Relaxed structures: CaCuO2

In CaCuO2, every O atom was replaced by S or Se. Each began in the structure of CaCuO2, and the atoms and the lattice relaxed within its symmetry.

CaCuS2 (P4/mmm), relaxed in PBEsol (Quantum ESPRESSO):
{"group": "P4/mmm", "cell": {"a": 4.547, "c": 3.71}, "sites": [["Ca", "1d", 0.5, 0.5, 0.5], ["Cu", "1a", 0, 0, 0], ["S", "2f", 0, 0.5, 0]]}

CaCuS2 (P4/mmm), relaxed in r2SCAN (our DFT code):
{"group": "P4/mmm", "cell": {"a": 4.598, "c": 3.759}, "sites": [["Ca", "1d", 0.5, 0.5, 0.5], ["Cu", "1a", 0, 0, 0], ["S", "2f", 0, 0.5, 0]]}

CaCuS2 (P4/mmm), relaxed in WC (SIESTA):
{"group": "P4/mmm", "cell": {"a": 4.575, "c": 3.684}, "sites": [["Ca", "1d", 0.5, 0.5, 0.5], ["Cu", "1a", 0, 0, 0], ["S", "2f", 0, 0.5, 0]]}

CaCuSe2 (P4/mmm), unstable to distortion according to a learned potential, relaxed in PBEsol (Quantum ESPRESSO):
{"group": "P4/mmm", "cell": {"a": 4.794, "c": 3.855}, "sites": [["Ca", "1d", 0.5, 0.5, 0.5], ["Cu", "1a", 0, 0, 0], ["Se", "2f", 0, 0.5, 0]]}

CaCuSe2 (P4/mmm), unstable to distortion according to a learned potential, relaxed in PBE (VASP):
{"group": "P4/mmm", "cell": {"a": 4.872, "c": 3.964}, "sites": [["Ca", "1d", 0.5, 0.5, 0.5], ["Cu", "1a", 0, 0, 0], ["Se", "2f", 0, 0.5, 0]]}

CaCuSe2 (P4/mmm), unstable to distortion according to a learned potential, relaxed in r2SCAN (our DFT code):
{"group": "P4/mmm", "cell": {"a": 4.838, "c": 3.926}, "sites": [["Ca", "1d", 0.5, 0.5, 0.5], ["Cu", "1a", 0, 0, 0], ["Se", "2f", 0, 0.5, 0]]}

CaCuSe2 (P4/mmm), unstable to distortion according to a learned potential, relaxed in WC (SIESTA):
{"group": "P4/mmm", "cell": {"a": 4.833, "c": 3.792}, "sites": [["Ca", "1d", 0.5, 0.5, 0.5], ["Cu", "1a", 0, 0, 0], ["Se", "2f", 0, 0.5, 0]]}
